Relaxed structures: V3Ni

In V3Ni, one Ni atom in 8 was replaced by Cd or Bi. All runs used one cell of 32 atoms, in which the atoms and the lattice relaxed.

Cd substituting for Ni in V3Ni (Pm-3n), 1 in 8, relaxed in r2SCAN:
{"group": "Im-3", "cell": {"a": 9.342}, "sites": [["Cd", "2a", 0, 0, 0], ["Ni", "6b", 0, 0, 0.5], ["Ni", "8c", 0.25, 0.25, 0.25], ["V", "24g", 0, 0.1287, 0.2589], ["V", "24g", 0, 0.3759, 0.2497]]}

Cd substituting for Ni in V3Ni (Pm-3n), 1 in 8, relaxed in PBEsol:
{"group": "Im-3", "cell": {"a": 9.287}, "sites": [["Cd", "2a", 0, 0, 0], ["Ni", "6b", 0, 0, 0.5], ["Ni", "8c", 0.25, 0.25, 0.25], ["V", "24g", 0, 0.1287, 0.2591], ["V", "24g", 0, 0.3755, 0.2496]]}

Cd substituting for Ni in V3Ni (Pm-3n), 1 in 8, relaxed in r2SCAN+rVV10:
{"group": "Im-3", "cell": {"a": 9.317}, "sites": [["Cd", "2a", 0, 0, 0], ["Ni", "6b", 0, 0, 0.5], ["Ni", "8c", 0.25, 0.25, 0.25], ["V", "24g", 0, 0.1287, 0.2588], ["V", "24g", 0, 0.3759, 0.2497]]}

Cd substituting for Ni in V3Ni (Pm-3n), 1 in 8, relaxed in HSE06:
{"group": "Im-3", "cell": {"a": 9.299}, "sites": [["Cd", "2a", 0, 0, 0], ["Ni", "6b", 0, 0, 0.5], ["Ni", "8c", 0.25, 0.25, 0.25], ["V", "24g", 0, 0.1289, 0.2584], ["V", "24g", 0, 0.3763, 0.2503]]}

Cd substituting for Ni in V3Ni (Pm-3n), 1 in 8, relaxed in HISS:
{"group": "Im-3", "cell": {"a": 9.298}, "sites": [["Cd", "2a", 0, 0, 0], ["Ni", "6b", 0, 0, 0.5], ["Ni", "8c", 0.25, 0.25, 0.25], ["V", "24g", 0, 0.1326, 0.257], ["V", "24g", 0, 0.3778, 0.2513]]}

Bi substituting for Ni in V3Ni (Pm-3n), 1 in 8, relaxed in r2SCAN:
{"group": "Im-3", "cell": {"a": 9.375}, "sites": [["Bi", "2a", 0, 0, 0], ["Ni", "6b", 0, 0, 0.5], ["Ni", "8c", 0.25, 0.25, 0.25], ["V", "24g", 0, 0.1328, 0.2591], ["V", "24g", 0, 0.3787, 0.2507]]}

Bi substituting for Ni in V3Ni (Pm-3n), 1 in 8, relaxed in PBEsol:
{"group": "Im-3", "cell": {"a": 9.319}, "sites": [["Bi", "2a", 0, 0, 0], ["Ni", "6b", 0, 0, 0.5], ["Ni", "8c", 0.25, 0.25, 0.25], ["V", "24g", 0, 0.1327, 0.2598], ["V", "24g", 0, 0.3779, 0.2504]]}

Bi substituting for Ni in V3Ni (Pm-3n), 1 in 8, relaxed in r2SCAN+rVV10:
{"group": "Im-3", "cell": {"a": 9.35}, "sites": [["Bi", "2a", 0, 0, 0], ["Ni", "6b", 0, 0, 0.5], ["Ni", "8c", 0.25, 0.25, 0.25], ["V", "24g", 0, 0.1328, 0.259], ["V", "24g", 0, 0.3786, 0.2506]]}

Bi substituting for Ni in V3Ni (Pm-3n), 1 in 8, relaxed in HSE06:
{"group": "Im-3", "cell": {"a": 9.333}, "sites": [["Bi", "2a", 0, 0, 0], ["Ni", "6b", 0, 0, 0.5], ["Ni", "8c", 0.25, 0.25, 0.25], ["V", "24g", 0, 0.1338, 0.2552], ["V", "24g", 0, 0.3803, 0.2525]]}

Bi substituting for Ni in V3Ni (Pm-3n), 1 in 8, relaxed in HISS:
{"group": "Im-3", "cell": {"a": 9.322}, "sites": [["Bi", "2a", 0, 0, 0], ["Ni", "6b", 0, 0, 0.5], ["Ni", "8c", 0.25, 0.25, 0.25], ["V", "24g", 0, 0.1353, 0.258], ["V", "24g", 0, 0.3789, 0.2524]]}
